Crystal record: Hf2TiSnS6Se2 (Cm)

Hf2TiSnS6Se2 was built from HfZrS3Se (Pm; itself made from HfS2 by substitution) by replacing Zr by Ti, then replacing 50% of the Ti by Sn in an ordered pattern.

The geometry is from r2SCAN+D3(BJ) (VASP, 450 eV cutoff) under symmetry constraints. Values from rev-vdW-DF2 (VASP) follow a separate relaxation.

Computing times, on virtual CPUs of a shared Intel Xeon server
Method | k-points | One run
r2SCAN+D3(BJ) (VASP) | 6×6×6 | not given
r2SCAN+D3(BJ) (GPAW) | 6×6×6 | 7.1 min on 8 CPUs
rev-vdW-DF2 (VASP) | 6×6×6 | not given
r2SCAN-L (VASP) | 6×6×6 | not given
HSE06+D3(BJ) (VASP) | 6×6×6 | not given
One run is the wall time to compute the 12-atom cell from scratch, at fixed geometry with those k-points, plus any analysis of its bands, orbitals and charges, which differs between methods. HSE06+D3(BJ) (VASP) takes its exact exchange from every second k-point along each axis.

The formation energy's elemental references include the S8 molecule. The density of states is a broadened average over interpolated bands, and can be 20% or more from the value at the Fermi level itself.

The crystal is monoclinic, Cm (No. 8), with a = 11.886 Å, b = 7.272 Å, c = 8.625 Å, β = 133.5°. Its sites are S 4b (0.0516, 0.242, 0.841), 2a (0.7900, 0, 0.330), 2a (0.2910, 0, 0.329), 4b (0.4517, 0.237, 0.168); Se 2a (0.7141, 0, 0.658), 2a (0.2157, 0, 0.676); Sn 2a (0.7566, 0, 0.001); Ti 2a (0.2455, 0, 0.998); Hf 4b (0.4903, 0.250, 0.496).

Property | r2SCAN+D3(BJ) | rev-vdW-DF2
Formation energy (eV/atom) | −1.358 | −1.221
Volume per atom (Å³) | 22.52 | 22.40
Density of states within 0.4 eV of E_F (states/eV per atom) | 0.14 | 0.21

It has no band gap in r2SCAN+D3(BJ), and the states at the Fermi level are mainly S p and Se p.

Its r2SCAN+D3(BJ) energy of mixing from HfTiS3Se and HfSnS3Se in the Pm structure is +17 meV/atom.